Orthorhombic Cr2Sn3Ge from first principles

This crystal was built from CrSi2 (I4/mmm) by replacing Si by Sn, then replacing 25% of the Sn by Ge in an ordered pattern.

How was it computed?
The DFT code relaxed the cell in r2SCAN, with the DFT code's soft PAW datasets, plane waves to 500 eV, Gaussian smearing of 0.1 eV. A copy was also relaxed with the hybrid HSE06, PBEsol and the machine-learned potential PET-OMat-S.

Computing times, on virtual CPUs of a shared AMD EPYC server
Method | k-points | One run
r2SCAN | 7×8×8 | 79 s on 1 CPU
PBEsol | 7×8×8 | 52 s on 1 CPU
HSE06 | 6×7×7 | 91 s on 4 CPUs
PET-OMat-S | n/a | under 1 s on 1 CPU
One run is the wall time to compute the 6-atom cell from scratch, at fixed geometry with those k-points, plus any analysis of its bands, orbitals and charges, which differs between methods.

The properties listed below are for a state with no moment on Cr. The density of states is a broadened average over interpolated bands, and can be 20% or more from the value at the Fermi level itself.

Where are the atoms?
Orthorhombic, Amm2 (No. 38), with a = 4.822 Å, b = 4.818 Å, c = 8.997 Å
Ge 2a (0, 0, 0.358)
Sn 2b (1/2, 0, 0.847), 2b (1/2, 0, 0.160), 2a (0, 0, 0.657)
Cr 2a (0, 0, 0.987), 2b (1/2, 0, 0.491)

What is known of its stability?
At 0 K, r2SCAN finds no imaginary vibration at the zone centre. In r2SCAN it is unstable against its elements.

What does the calculation predict?
Property | r2SCAN | HSE06 | PBEsol | PET-OMat-S
Band gap (eV) | 0.13 | 0.83 | 0.00 | n/a
Formation energy (eV/atom) | 0.514 | 0.722 | 0.276 | 0.330
Volume per atom (Å³) | 17.42 | 17.10 | 17.15 | 17.67
Bulk modulus (GPa) | n/a | 123 | 118 | 125
Density of states within 0.4 eV of E_F (states/eV per atom) | n/a | n/a | 0.58 | n/a
Shear modulus (GPa) | n/a | 77 | 69 | 54
Debye temperature from elasticity (K) | n/a | 383 | 364 | 326